Relaxed structures: CoCu2

Films of CoCu2 with (110) faces were cut to different thicknesses. Each has the bulk's composition, and bare surfaces. The in-plane lattice was held at the bulk's, and all atoms relaxed.

The (110) surface of CoCu2 (Fm-3m), 3.9 Å film, spin-polarized, relaxed in PBE (VASP):
6
Lattice="3.9132 0 0 0 5.5341 0 0 0 14.9563" pbc="T T F"
Co 1.957 2.767 6.308
Cu 0 1.454 6.738
Cu 0 4.08 6.738
Cu 1.957 1.313 8.218
Cu 1.957 4.221 8.218
Co 0 0 8.648

The (110) surface of CoCu2 (Fm-3m), 5.9 Å film, spin-polarized, relaxed in PBE (VASP):
9
Lattice="3.9132 0 0 0 5.5341 0 0 0 16.9126" pbc="T T F"
Co 1.957 2.767 6.444
Cu 0 1.433 6.605
Cu 0 4.101 6.605
Co 0 0 8.456
Cu 1.957 1.407 8.456
Cu 1.957 4.127 8.456
Cu 0 1.433 10.308
Cu 0 4.101 10.308
Co 1.957 2.767 10.469

The (110) surface of CoCu2 (Fm-3m), 7.8 Å film, spin-polarized, relaxed in PBE (VASP):
12
Lattice="3.9132 0 0 0 5.5341 0 0 0 18.8689" pbc="T T F"
Co 1.957 2.767 6.302
Cu 0 1.426 6.684
Cu 0 4.108 6.684
Cu 1.957 1.362 8.298
Cu 1.957 4.172 8.298
Co 0 0 8.63
Co 1.957 2.767 10.239
Cu 0 1.405 10.571
Cu 0 4.129 10.571
Cu 1.957 1.341 12.185
Cu 1.957 4.193 12.185
Co 0 0 12.567

The (110) surface of CoCu2 (Fm-3m), 9.8 Å film, spin-polarized, relaxed in PBE (VASP):
15
Lattice="3.9132 0 0 0 5.5341 0 0 0 20.8252" pbc="T T F"
Co 1.957 2.767 6.336
Cu 0 1.465 6.711
Cu 0 4.069 6.711
Cu 1.957 1.406 8.404
Cu 1.957 4.128 8.404
Co 0 0 8.546
Cu 0 1.443 10.413
Co 1.957 2.767 10.413
Cu 0 4.091 10.413
Co 0 0 12.28
Cu 1.957 1.406 12.421
Cu 1.957 4.128 12.421
Cu 0 1.465 14.114
Cu 0 4.069 14.114
Co 1.957 2.767 14.489
